Relaxed structures: MoSi7C8

In MoSi7C8, one Si atom in 14 (site 2 of 2) was replaced by V, Ga or Bi. All runs used one cell of 32 atoms, in which the atoms and the lattice relaxed.

MoSi7C8 (I-4m2), spin-polarized, relaxed in r2SCAN:
{"group": "I-4m2", "cell": {"a": 6.259, "c": 8.851}, "sites": [["C", "8i", 0, 0.25, 0.375], ["C", "8i", 0, 0.2634, 0.8682], ["Mo", "2a", 0, 0, 0], ["Si", "2b", 0, 0, 0.5], ["Si", "4f", 0, 0.5, 0.5001], ["Si", "8h", 0.25, 0.25, 0.75]]}

MoSi7C8 (I-4m2), spin-polarized, relaxed in PBEsol:
{"group": "I-4m2", "cell": {"a": 6.241, "c": 8.826}, "sites": [["C", "8i", 0, 0.2498, 0.3752], ["C", "8i", 0, 0.2605, 0.8696], ["Mo", "2a", 0, 0, 0], ["Si", "2b", 0, 0, 0.5], ["Si", "4f", 0, 0.5, 0.0012], ["Si", "8h", 0.2487, 0.2513, 0.25]]}

MoSi7C8 (I-4m2), spin-polarized, relaxed in r2SCAN+D3(BJ)-ATM:
{"group": "I-4m2", "cell": {"a": 6.244, "c": 8.829}, "sites": [["C", "8i", 0, 0.25, 0.375], ["C", "8i", 0, 0.2635, 0.8682], ["Mo", "2a", 0, 0, 0], ["Si", "2b", 0, 0, 0.5], ["Si", "4f", 0, 0.5, 0.5], ["Si", "8h", 0.25, 0.25, 0.25]]}

MoSi7C8 (started in I-4m2), spin-polarized, relaxed in HSE06:
{"group": "F-43m", "cell": {"a": 8.836}, "sites": [["C", "16e", 0.125, 0.125, 0.375], ["C", "16e", 0.1315, 0.1315, 0.8685], ["Mo", "4a", 0, 0, 0], ["Si", "4b", 0, 0, 0.5], ["Si", "24g", 0.0002, 0.25, 0.75]]}

MoSi7C8 (started in I-4m2), spin-polarized, relaxed in HISS:
{"group": "F-43m", "cell": {"a": 8.801}, "sites": [["C", "16e", 0.125, 0.125, 0.375], ["C", "16e", 0.1317, 0.1317, 0.8683], ["Mo", "4a", 0, 0, 0], ["Si", "4b", 0, 0, 0.5], ["Si", "24g", 0.0005, 0.25, 0.75]]}

Ga substituting for Si (site 2 of 2) in MoSi7C8 (I-4m2), 1 in 14, spin-polarized, relaxed in r2SCAN:
{"group": "P-4m2", "cell": {"a": 6.271, "c": 8.869}, "sites": [["C", "4j", 0, 0.2611, 0.3678], ["C", "4j", 0, 0.2619, 0.8688], ["C", "4k", 0.2382, 0.5, 0.6304], ["C", "4k", 0.2523, 0.5, 0.1229], ["Ga", "1d", 0, 0, 0.5], ["Mo", "1a", 0, 0, 0], ["Mo", "1c", 0.5, 0.5, 0.5], ["Si", "1b", 0.5, 0.5, 0], ["Si", "2g", 0, 0.5, 0.001], ["Si", "2g", 0, 0.5, 0.494], ["Si", "8l", 0.2471, 0.2533, 0.2497]]}

Ga substituting for Si (site 2 of 2) in MoSi7C8 (I-4m2), 1 in 14, spin-polarized, relaxed in PBEsol:
{"group": "P-4m2", "cell": {"a": 6.261, "c": 8.854}, "sites": [["C", "4j", 0, 0.2607, 0.368], ["C", "4j", 0, 0.2609, 0.8695], ["C", "4k", 0.2391, 0.5, 0.6299], ["C", "4k", 0.2525, 0.5, 0.1229], ["Ga", "1d", 0, 0, 0.5], ["Mo", "1a", 0, 0, 0], ["Mo", "1c", 0.5, 0.5, 0.5], ["Si", "1b", 0.5, 0.5, 0], ["Si", "2g", 0, 0.5, 0.0019], ["Si", "2g", 0, 0.5, 0.4937], ["Si", "8l", 0.2466, 0.2539, 0.2496]]}

Ga substituting for Si (site 2 of 2) in MoSi7C8 (I-4m2), 1 in 14, spin-polarized, relaxed in r2SCAN+D3(BJ)-ATM:
{"group": "P-4m2", "cell": {"a": 6.256, "c": 8.848}, "sites": [["C", "4j", 0, 0.261, 0.3678], ["C", "4j", 0, 0.262, 0.8688], ["C", "4k", 0.238, 0.5, 0.6304], ["C", "4k", 0.2524, 0.5, 0.1229], ["Ga", "1d", 0, 0, 0.5], ["Mo", "1a", 0, 0, 0], ["Mo", "1c", 0.5, 0.5, 0.5], ["Si", "1b", 0.5, 0.5, 0], ["Si", "2g", 0, 0.5, 0.0011], ["Si", "2g", 0, 0.5, 0.4941], ["Si", "8l", 0.2471, 0.2533, 0.2497]]}

Ga substituting for Si (site 2 of 2) in MoSi7C8 (I-4m2), 1 in 14, spin-polarized, relaxed in HSE06:
{"group": "P-4m2", "cell": {"a": 6.257, "c": 8.857}, "sites": [["C", "4j", 0, 0.2612, 0.8691], ["C", "4j", 0, 0.2613, 0.3676], ["C", "4k", 0.2394, 0.5, 0.6301], ["C", "4k", 0.2523, 0.5, 0.1227], ["Ga", "1d", 0, 0, 0.5], ["Mo", "1a", 0, 0, 0], ["Mo", "1c", 0.5, 0.5, 0.5], ["Si", "1b", 0.5, 0.5, 0], ["Si", "2g", 0, 0.5, 0.001], ["Si", "2g", 0, 0.5, 0.4939], ["Si", "8l", 0.247, 0.2534, 0.2495]]}

Ga substituting for Si (site 2 of 2) in MoSi7C8 (I-4m2), 1 in 14, spin-polarized, relaxed in HISS:
{"group": "P-4m2", "cell": {"a": 6.246, "c": 8.785}, "sites": [["C", "4j", 0, 0.2607, 0.3668], ["C", "4j", 0, 0.2647, 0.8671], ["C", "4k", 0.2388, 0.5, 0.6264], ["C", "4k", 0.2528, 0.5, 0.1232], ["Ga", "1d", 0, 0, 0.5], ["Mo", "1a", 0, 0, 0], ["Mo", "1c", 0.5, 0.5, 0.5], ["Si", "1b", 0.5, 0.5, 0], ["Si", "2g", 0, 0.5, 0.4919], ["Si", "2g", 0, 0.5, 0.9997], ["Si", "8l", 0.2476, 0.2525, 0.2493]]}

Bi substituting for Si (site 2 of 2) in MoSi7C8 (I-4m2), 1 in 14, spin-polarized, relaxed in r2SCAN:
{"group": "P-4m2", "cell": {"a": 6.337, "c": 8.955}, "sites": [["Bi", "1d", 0, 0, 0.5], ["C", "4j", 0, 0.2634, 0.8684], ["C", "4j", 0, 0.2782, 0.3576], ["C", "4k", 0.2365, 0.5, 0.6317], ["C", "4k", 0.2536, 0.5, 0.1206], ["Mo", "1a", 0, 0, 0], ["Mo", "1c", 0.5, 0.5, 0.5], ["Si", "1b", 0.5, 0.5, 0], ["Si", "2g", 0, 0.5, 0.5], ["Si", "2g", 0, 0.5, 0.9985], ["Si", "8l", 0.254, 0.2561, 0.7563]]}

Bi substituting for Si (site 2 of 2) in MoSi7C8 (I-4m2), 1 in 14, spin-polarized, relaxed in PBEsol (doubtful):
{"group": "P-4m2", "cell": {"a": 6.324, "c": 8.93}, "sites": [["Bi", "1d", 0, 0, 0.5], ["C", "4j", 0, 0.2611, 0.8698], ["C", "4j", 0, 0.278, 0.3574], ["C", "4k", 0.2389, 0.5, 0.6304], ["C", "4k", 0.2534, 0.5, 0.1203], ["Mo", "1a", 0, 0, 0], ["Mo", "1c", 0.5, 0.5, 0.5], ["Si", "1b", 0.5, 0.5, 0], ["Si", "2g", 0, 0.5, 0.4995], ["Si", "2g", 0, 0.5, 0.9994], ["Si", "8l", 0.2547, 0.2556, 0.7565]]}

Bi substituting for Si (site 2 of 2) in MoSi7C8 (I-4m2), 1 in 14, spin-polarized, relaxed in r2SCAN+D3(BJ)-ATM:
{"group": "P-4m2", "cell": {"a": 6.321, "c": 8.933}, "sites": [["Bi", "1d", 0, 0, 0.5], ["C", "4j", 0, 0.2635, 0.8684], ["C", "4j", 0, 0.2781, 0.3576], ["C", "4k", 0.2363, 0.5, 0.6317], ["C", "4k", 0.2536, 0.5, 0.1206], ["Mo", "1a", 0, 0, 0], ["Mo", "1c", 0.5, 0.5, 0.5], ["Si", "1b", 0.5, 0.5, 0], ["Si", "2g", 0, 0.5, 0.5], ["Si", "2g", 0, 0.5, 0.9986], ["Si", "8l", 0.254, 0.2561, 0.7563]]}

Bi substituting for Si (site 2 of 2) in MoSi7C8 (I-4m2), 1 in 14, spin-polarized, relaxed in HSE06:
{"group": "P-4m2", "cell": {"a": 6.321, "c": 8.931}, "sites": [["Bi", "1d", 0, 0, 0.5], ["C", "4j", 0, 0.263, 0.8686], ["C", "4j", 0, 0.2767, 0.3583], ["C", "4k", 0.2368, 0.5, 0.6315], ["C", "4k", 0.2533, 0.5, 0.1207], ["Mo", "1a", 0, 0, 0], ["Mo", "1c", 0.5, 0.5, 0.5], ["Si", "1b", 0.5, 0.5, 0], ["Si", "2g", 0, 0.5, 0.5002], ["Si", "2g", 0, 0.5, 0.9985], ["Si", "8l", 0.2539, 0.2562, 0.7562]]}

Bi substituting for Si (site 2 of 2) in MoSi7C8 (I-4m2), 1 in 14, spin-polarized, relaxed in HISS:
{"group": "P-4m2", "cell": {"a": 6.295, "c": 8.893}, "sites": [["Bi", "1d", 0, 0, 0.5], ["C", "4j", 0, 0.2635, 0.8683], ["C", "4j", 0, 0.2756, 0.359], ["C", "4k", 0.2363, 0.5, 0.6317], ["C", "4k", 0.2533, 0.5, 0.1209], ["Mo", "1a", 0, 0, 0], ["Mo", "1c", 0.5, 0.5, 0.5], ["Si", "1b", 0.5, 0.5, 0], ["Si", "2g", 0, 0.5, 0.5004], ["Si", "2g", 0, 0.5, 0.9982], ["Si", "8l", 0.2535, 0.2563, 0.7561]]}
